Relaxed structures: CuBi

Films of CuBi with (10-10) faces were cut to different thicknesses. Each has the bulk's composition, and bare surfaces. The in-plane lattice was held at the bulk's, and all atoms relaxed.

The (10-10) surface of CuBi (P63/mmc), 3.8 Å film, relaxed in PBEsol (VASP):
4
Lattice="4.343 0 0 0 5.0905 0 0 0 15.5074" pbc="T T F"
Bi 0 1.273 6.759
Cu 2.172 0 7.754
Cu 2.172 2.545 7.754
Bi 0 3.818 8.748

The (10-10) surface of CuBi (P63/mmc), 7.5 Å film, relaxed in PBEsol (VASP):
8
Lattice="4.343 0 0 0 5.0905 0 0 0 19.2686" pbc="T T F"
Bi 0 1.273 6.641
Cu 2.172 0.031 7.804
Cu 2.172 2.514 7.804
Bi 0 3.818 8.766
Bi 2.172 1.273 10.503
Cu 0 2.576 11.464
Cu 0 5.059 11.464
Bi 2.172 3.818 12.628

The (10-10) surface of CuBi (P63/mmc), 11.3 Å film, relaxed in PBEsol (VASP):
12
Lattice="4.343 0 0 0 5.0905 0 0 0 23.0297" pbc="T T F"
Bi 0 1.273 6.606
Cu 2.172 0.027 7.766
Cu 2.172 2.518 7.766
Bi 0 3.818 8.766
Bi 2.172 1.273 10.389
Cu 0 0 11.515
Cu 0 2.545 11.515
Bi 2.172 3.818 12.641
Bi 0 1.273 14.264
Cu 2.172 2.573 15.263
Cu 2.172 5.063 15.263
Bi 0 3.818 16.423

The (10-10) surface of CuBi (P63/mmc), 15.0 Å film, relaxed in PBEsol (VASP):
16
Lattice="4.343 0 0 0 5.0905 0 0 0 26.7909" pbc="T T F"
Bi 0 1.273 6.584
Cu 2.172 0.029 7.755
Cu 2.172 2.516 7.755
Bi 0 3.818 8.765
Bi 2.172 1.273 10.359
Cu 0 0 11.493
Cu 0 2.545 11.493
Bi 2.172 3.818 12.652
Bi 0 1.273 14.139
Cu 2.172 0 15.298
Cu 2.172 2.546 15.298
Bi 0 3.818 16.432
Bi 2.172 1.273 18.026
Cu 0 2.575 19.035
Cu 0 5.061 19.035
Bi 2.172 3.818 20.207
